Relaxed structures: SrAu4Zn6

The amount of Cd in SrAu4Zn6 was varied, by putting it in place of one Au atom (9-fold site) in cells of 33, 22 and 11 atoms. In each cell the atoms and the lattice relaxed.

SrAu4Zn6 (P-6m2), relaxed in WC (GPAW):
{"group": "P-6m2", "cell": {"a": 7.33, "c": 4.248}, "sites": [["Au", "1c", "1/3", "2/3", 0], ["Au", "3k", 0.3988, 0.1994, 0.5], ["Sr", "1a", 0, 0, 0], ["Zn", "3j", 0.5388, 0.0775, 0], ["Zn", "3k", 0.2066, 0.4132, 0.5]]}

SrAu4Zn6 (P-6m2), relaxed in r2SCAN+SOC (our DFT code):
{"group": "P-6m2", "cell": {"a": 7.344, "c": 4.25}, "sites": [["Au", "1c", "1/3", "2/3", 0], ["Au", "3k", 0.4003, 0.2002, 0.5], ["Sr", "1a", 0, 0, 0], ["Zn", "3j", 0.5385, 0.0769, 0], ["Zn", "3k", 0.2064, 0.4128, 0.5]]}

SrAu4Zn6 (P-6m2), relaxed in HSE06 (our DFT code):
{"group": "P-6m2", "cell": {"a": 7.419, "c": 4.305}, "sites": [["Au", "1c", "1/3", "2/3", 0], ["Au", "3k", 0.401, 0.2005, 0.5], ["Sr", "1a", 0, 0, 0], ["Zn", "3j", 0.5378, 0.0757, 0], ["Zn", "3k", 0.2062, 0.4124, 0.5]]}

Cd substituting for Au (9-fold site) in SrAu4Zn6 (P-6m2), 8.33% Cd, relaxed in r2SCAN (our DFT code) (doubtful: the k-mesh, or the interpolation on it, may be too coarse):
{"group": "R32", "cell": {"a": 12.774, "c": 12.851}, "sites": [["Au", "6c", 0, 0, 0.1632], ["Au", "9d", 0, 0.4672, 0], ["Au", "18f", 0.0006, 0.4684, 0.3342], ["Cd", "3b", 0, 0, 0.5], ["Sr", "9e", 0, 0.6698, 0.5], ["Zn", "9d", 0, 0.8731, 0], ["Zn", "9e", 0, 0.2127, 0.5], ["Zn", "18f", 0.0006, 0.2054, 0.8343], ["Zn", "18f", 0.0008, 0.8745, 0.3272]]}

Cd substituting for Au (9-fold site) in SrAu4Zn6 (P-6m2), 8.33% Cd, relaxed in PBEsol (our DFT code) (doubtful: the k-mesh, or the interpolation on it, may be too coarse):
{"group": "R32", "cell": {"a": 12.69, "c": 12.753}, "sites": [["Au", "6c", 0, 0, 0.3364], ["Au", "9e", 0, 0.4663, 0.5], ["Au", "18f", 0.0005, 0.4672, 0.8342], ["Cd", "3a", 0, 0, 0], ["Sr", "9d", 0, 0.6695, 0], ["Zn", "9d", 0, 0.2114, 0], ["Zn", "9e", 0, 0.8725, 0.5], ["Zn", "18f", 0.0004, 0.205, 0.3343], ["Zn", "18f", 0.0006, 0.8736, 0.8275]]}

Cd substituting for Au (9-fold site) in SrAu4Zn6 (P-6m2), 8.33% Cd, relaxed in r2SCAN+SOC (our DFT code) (doubtful: the k-mesh, or the interpolation on it, may be too coarse):
{"group": "R32", "cell": {"a": 12.746, "c": 12.815}, "sites": [["Au", "6c", 0, 0, 0.3368], ["Au", "9e", 0, 0.4662, 0.5], ["Au", "18f", 0.0006, 0.4672, 0.8342], ["Cd", "3a", 0, 0, 0], ["Sr", "9d", 0, 0.6698, 0], ["Zn", "9d", 0, 0.2124, 0], ["Zn", "9e", 0, 0.8724, 0.5], ["Zn", "18f", 0.0007, 0.8737, 0.8269], ["Zn", "18f", 0.0007, 0.2049, 0.3344]]}

Cd substituting for Au (9-fold site) in SrAu4Zn6 (P-6m2), 8.33% Cd, relaxed in HSE06 (our DFT code) (doubtful: the k-mesh, or the interpolation on it, may be too coarse):
{"group": "R32", "cell": {"a": 12.914, "c": 12.928}, "sites": [["Au", "6c", 0, 0, 0.3368], ["Au", "9e", 0, 0.466, 0.5], ["Au", "18f", 0.0005, 0.4671, 0.8344], ["Cd", "3a", 0, 0, 0], ["Sr", "9d", 0, 0.6701, 0], ["Zn", "9d", 0, 0.2117, 0], ["Zn", "9e", 0, 0.8723, 0.5], ["Zn", "18f", 0.0004, 0.2039, 0.3345], ["Zn", "18f", 0.0008, 0.8733, 0.8265]]}

Cd substituting for Au (9-fold site) in SrAu4Zn6 (P-6m2), 12.5% Cd, relaxed in r2SCAN (our DFT code) (doubtful: the k-mesh, or the interpolation on it, may be too coarse):
{"group": "P-6m2", "cell": {"a": 7.366, "c": 8.609}, "sites": [["Au", "1b", 0, 0, 0.5], ["Au", "6n", 0.0651, 0.5326, 0.2509], ["Cd", "1a", 0, 0, 0], ["Sr", "1e", "2/3", "1/3", 0], ["Sr", "1f", "2/3", "1/3", 0.5], ["Zn", "3j", 0.2103, 0.4207, 0], ["Zn", "3k", 0.2065, 0.413, 0.5], ["Zn", "6n", 0.2537, 0.1268, 0.2569]]}

Cd substituting for Au (9-fold site) in SrAu4Zn6 (P-6m2), 12.5% Cd, relaxed in PBEsol (our DFT code) (doubtful: the k-mesh, or the interpolation on it, may be too coarse):
{"group": "P-6m2", "cell": {"a": 7.324, "c": 8.529}, "sites": [["Au", "1b", 0, 0, 0.5], ["Au", "6n", 0.0673, 0.5336, 0.2508], ["Cd", "1a", 0, 0, 0], ["Sr", "1e", "2/3", "1/3", 0], ["Sr", "1f", "2/3", "1/3", 0.5], ["Zn", "3j", 0.2094, 0.4188, 0], ["Zn", "3k", 0.2059, 0.4118, 0.5], ["Zn", "6n", 0.2553, 0.1276, 0.2567]]}

Cd substituting for Au (9-fold site) in SrAu4Zn6 (P-6m2), 12.5% Cd, relaxed in r2SCAN+SOC (our DFT code) (doubtful: the k-mesh, or the interpolation on it, may be too coarse):
{"group": "P-6m2", "cell": {"a": 7.356, "c": 8.582}, "sites": [["Au", "1b", 0, 0, 0.5], ["Au", "6n", 0.0672, 0.5336, 0.2509], ["Cd", "1a", 0, 0, 0], ["Sr", "1e", "2/3", "1/3", 0], ["Sr", "1f", "2/3", "1/3", 0.5], ["Zn", "3j", 0.21, 0.4201, 0], ["Zn", "3k", 0.206, 0.412, 0.5], ["Zn", "6n", 0.255, 0.1275, 0.2574]]}

Cd substituting for Au (9-fold site) in SrAu4Zn6 (P-6m2), 12.5% Cd, relaxed in HSE06 (our DFT code) (doubtful: the k-mesh, or the interpolation on it, may be too coarse):
{"group": "P-6m2", "cell": {"a": 7.448, "c": 8.662}, "sites": [["Au", "1b", 0, 0, 0.5], ["Au", "6n", 0.0679, 0.5339, 0.2509], ["Cd", "1a", 0, 0, 0], ["Sr", "1e", "2/3", "1/3", 0], ["Sr", "1f", "2/3", "1/3", 0.5], ["Zn", "3j", 0.2094, 0.4188, 0], ["Zn", "3k", 0.2052, 0.4103, 0.5], ["Zn", "6n", 0.2564, 0.1282, 0.258]]}

Cd substituting for Au (9-fold site) in SrAu4Zn6 (P-6m2), 25% Cd, relaxed in r2SCAN (our DFT code) (doubtful: the k-mesh, or the interpolation on it, may be too coarse):
{"group": "P-6m2", "cell": {"a": 7.34, "c": 4.38}, "sites": [["Au", "3k", 0.3988, 0.1994, 0.5], ["Cd", "1c", "1/3", "2/3", 0], ["Sr", "1a", 0, 0, 0], ["Zn", "3j", 0.5445, 0.0889, 0], ["Zn", "3k", 0.2065, 0.4129, 0.5]]}

Cd substituting for Au (9-fold site) in SrAu4Zn6 (P-6m2), 25% Cd, relaxed in PBEsol (our DFT code) (doubtful: the k-mesh, or the interpolation on it, may be too coarse):
{"group": "P-6m2", "cell": {"a": 7.296, "c": 4.338}, "sites": [["Au", "3k", 0.401, 0.2005, 0.5], ["Cd", "1c", "1/3", "2/3", 0], ["Sr", "1a", 0, 0, 0], ["Zn", "3j", 0.5436, 0.0873, 0], ["Zn", "3k", 0.2058, 0.4117, 0.5]]}

Cd substituting for Au (9-fold site) in SrAu4Zn6 (P-6m2), 25% Cd, relaxed in WC (GPAW) (doubtful: the k-mesh, or the interpolation on it, may be too coarse):
{"group": "P-6m2", "cell": {"a": 7.343, "c": 4.317}, "sites": [["Au", "3k", 0.399, 0.1995, 0.5], ["Cd", "1c", "1/3", "2/3", 0], ["Sr", "1a", 0, 0, 0], ["Zn", "3j", 0.5431, 0.0862, 0], ["Zn", "3k", 0.2057, 0.4114, 0.5]]}

Cd substituting for Au (9-fold site) in SrAu4Zn6 (P-6m2), 25% Cd, relaxed in r2SCAN+SOC (our DFT code) (doubtful: the k-mesh, or the interpolation on it, may be too coarse):
{"group": "P-6m2", "cell": {"a": 7.332, "c": 4.364}, "sites": [["Au", "3k", 0.4006, 0.2003, 0.5], ["Cd", "1c", "1/3", "2/3", 0], ["Sr", "1a", 0, 0, 0], ["Zn", "3j", 0.5442, 0.0884, 0], ["Zn", "3k", 0.2057, 0.4114, 0.5]]}

Cd substituting for Au (9-fold site) in SrAu4Zn6 (P-6m2), 25% Cd, relaxed in HSE06 (our DFT code) (doubtful: the k-mesh, or the interpolation on it, may be too coarse):
{"group": "P-6m2", "cell": {"a": 7.417, "c": 4.418}, "sites": [["Au", "3k", 0.402, 0.201, 0.5], ["Cd", "1c", "1/3", "2/3", 0], ["Sr", "1a", 0, 0, 0], ["Zn", "3j", 0.5436, 0.0873, 0], ["Zn", "3k", 0.2049, 0.4097, 0.5]]}
